Relaxed structures: SnGe3Se3Te

In SnGe3Se3Te, every Ge atom was replaced by Zn, Cd or Pb. Each began in the structure of SnGe3Se3Te, and the atoms and the lattice relaxed within its symmetry.

SnCd3Se3Te (Pm), held on the lattice of SnGe3Se3Te, relaxed in rVV10:
{"group": "Pm", "cell": {"a": 4.525, "b": 4.119, "c": 11.738, "beta": 91.36}, "sites": [["Cd", "1a", 0.2224, 0, 0.3687], ["Cd", "1a", 0.2637, 0, 0.8785], ["Cd", "1b", 0.6767, 0.5, 0.1345], ["Se", "1a", 0.2494, 0, 0.616], ["Se", "1a", 0.2614, 0, 0.1344], ["Se", "1b", 0.7672, 0.5, 0.3689], ["Sn", "1b", 0.7946, 0.5, 0.6122], ["Te", "1b", 0.7646, 0.5, 0.8867]]}
